Relaxed structures: GaN

One point defect at a time was put into GaN: N vacancy; Ga vacancy; O interstitial. The perfect cell has 36 atoms. Its lattice was held, and the atoms relaxed.

A neutral O interstitial in GaN (P63mc), 36-atom cell, relaxed in PBEsol (VASP):
37
Lattice="-2.7552 5.1836 -4.7722 -5.5105 -5.1836 0 -2.7552 5.1836 4.7722" pbc="T T T"
N -7.369 -0.671 -3.19
N -3.687 1.893 -3.225
Ga -7.377 2.485 -3.213
Ga -3.71 5.156 -3.144
N -6.454 -3.257 -1.591
N -4.598 -0.668 -1.591
Ga -6.45 -0.065 -1.591
N -6.438 1.904 -1.591
Ga -4.547 2.43 -1.591
N -4.514 4.327 -1.591
Ga -6.423 4.674 -1.591
O -5.811 6.371 -1.591
Ga -4.498 7.842 -1.591
N -3.687 -3.272 -0.005
N -7.369 -0.671 0.009
N -1.87 -0.598 0.032
Ga -3.701 -0.036 0.03
N -9.193 1.921 -0.001
N -3.687 1.893 0.043
Ga -7.377 2.485 0.031
Ga -1.855 2.555 0.01
N -7.392 4.429 0.028
Ga -9.186 5.157 0.007
Ga -3.71 5.156 -0.037
Ga -7.421 7.839 0.072
Ga -4.666 2.656 1.519
N -6.438 -3.263 1.592
N -4.636 -0.755 1.563
Ga -6.43 -0.027 1.584
N -6.442 1.911 1.596
N -4.626 4.586 1.559
Ga -6.456 5.148 1.561
Ga -4.61 7.739 1.581
N -7.329 -0.591 3.181
N -3.794 2.437 3.181
Ga -7.367 2.556 3.181
Ga -3.689 5.144 3.181
